Relaxed structures: In7P2As2Sb3

In In7P2As2Sb3, every In atom was replaced by Al or Ga. Each began in the structure of In7P2As2Sb3, and the atoms and the lattice relaxed within its symmetry.

In7P2As2Sb3 (I-4m2), relaxed in PBEsol (our DFT code):
{"group": "I-4m2", "cell": {"a": 4.399, "c": 43.355}, "sites": [["As", "4e", 0, 0, 0.0737], ["In", "2c", 0, 0.5, 0.25], ["In", "4f", 0, 0.5, 0.1081], ["In", "4f", 0, 0.5, 0.5393], ["In", "4f", 0, 0.5, 0.6865], ["P", "4e", 0, 0, 0.2184], ["Sb", "2b", 0, 0, 0.5], ["Sb", "4e", 0, 0, 0.3527]]}

In7P2As2Sb3 (I-4m2), relaxed in SCAN+rVV10 (VASP):
{"group": "I-4m2", "cell": {"a": 4.389, "c": 43.321}, "sites": [["As", "4e", 0, 0, 0.0736], ["In", "2c", 0, 0.5, 0.25], ["In", "4f", 0, 0.5, 0.1081], ["In", "4f", 0, 0.5, 0.5393], ["In", "4f", 0, 0.5, 0.6862], ["P", "4e", 0, 0, 0.2183], ["Sb", "2b", 0, 0, 0.5], ["Sb", "4e", 0, 0, 0.3529]]}

Al7P2As2Sb3 (I-4m2), relaxed in PBEsol (our DFT code):
{"group": "I-4m2", "cell": {"a": 4.12, "c": 40.631}, "sites": [["Al", "2c", 0, 0.5, 0.25], ["Al", "4f", 0, 0.5, 0.108], ["Al", "4f", 0, 0.5, 0.5397], ["Al", "4f", 0, 0.5, 0.6874], ["As", "4e", 0, 0, 0.0739], ["P", "4e", 0, 0, 0.2189], ["Sb", "2b", 0, 0, 0.5], ["Sb", "4e", 0, 0, 0.3523]]}

Al7P2As2Sb3 (I-4m2), relaxed in SCAN+rVV10 (VASP):
{"group": "I-4m2", "cell": {"a": 4.114, "c": 40.692}, "sites": [["Al", "2d", 0, 0.5, 0.75], ["Al", "4f", 0, 0.5, 0.0398], ["Al", "4f", 0, 0.5, 0.1874], ["Al", "4f", 0, 0.5, 0.608], ["As", "4e", 0, 0, 0.4261], ["P", "4e", 0, 0, 0.2811], ["Sb", "2a", 0, 0, 0], ["Sb", "4e", 0, 0, 0.1476]]}

Ga7P2As2Sb3 (I-4m2), relaxed in PBEsol (our DFT code):
{"group": "I-4m2", "cell": {"a": 4.099, "c": 40.441}, "sites": [["As", "4e", 0, 0, 0.0737], ["Ga", "2c", 0, 0.5, 0.25], ["Ga", "4f", 0, 0.5, 0.108], ["Ga", "4f", 0, 0.5, 0.5394], ["Ga", "4f", 0, 0.5, 0.6868], ["P", "4e", 0, 0, 0.2184], ["Sb", "2b", 0, 0, 0.5], ["Sb", "4e", 0, 0, 0.3527]]}

Ga7P2As2Sb3 (I-4m2), relaxed in SCAN+rVV10 (VASP):
{"group": "I-4m2", "cell": {"a": 4.095, "c": 40.428}, "sites": [["As", "4e", 0, 0, 0.4265], ["Ga", "2d", 0, 0.5, 0.75], ["Ga", "4f", 0, 0.5, 0.0393], ["Ga", "4f", 0, 0.5, 0.1865], ["Ga", "4f", 0, 0.5, 0.6078], ["P", "4e", 0, 0, 0.2817], ["Sb", "2a", 0, 0, 0], ["Sb", "4e", 0, 0, 0.1471]]}

Ga7P2As2Sb3 (I-4m2), held on the lattice of In7P2As2Sb3, relaxed in r2SCAN (our DFT code):
{"group": "I-4m2", "cell": {"a": 4.419, "c": 43.611}, "sites": [["As", "4e", 0, 0, 0.0736], ["Ga", "2c", 0, 0.5, 0.25], ["Ga", "4f", 0, 0.5, 0.1082], ["Ga", "4f", 0, 0.5, 0.539], ["Ga", "4f", 0, 0.5, 0.6859], ["P", "4e", 0, 0, 0.2181], ["Sb", "2b", 0, 0, 0.5], ["Sb", "4e", 0, 0, 0.353]]}

Ga7P2As2Sb3 (I-4m2), held on the lattice of In7P2As2Sb3, relaxed in PBEsol (our DFT code):
{"group": "I-4m2", "cell": {"a": 4.399, "c": 43.355}, "sites": [["As", "4e", 0, 0, 0.0736], ["Ga", "2c", 0, 0.5, 0.25], ["Ga", "4f", 0, 0.5, 0.1082], ["Ga", "4f", 0, 0.5, 0.5391], ["Ga", "4f", 0, 0.5, 0.6861], ["P", "4e", 0, 0, 0.2182], ["Sb", "2b", 0, 0, 0.5], ["Sb", "4e", 0, 0, 0.3528]]}

Ga7P2As2Sb3 (I-4m2), held on the lattice of In7P2As2Sb3, relaxed in SCAN+rVV10 (VASP):
{"group": "I-4m2", "cell": {"a": 4.39, "c": 43.318}, "sites": [["As", "4e", 0, 0, 0.0735], ["Ga", "2c", 0, 0.5, 0.25], ["Ga", "4f", 0, 0.5, 0.108], ["Ga", "4f", 0, 0.5, 0.5389], ["Ga", "4f", 0, 0.5, 0.6858], ["P", "4e", 0, 0, 0.2182], ["Sb", "2b", 0, 0, 0.5], ["Sb", "4e", 0, 0, 0.3531]]}
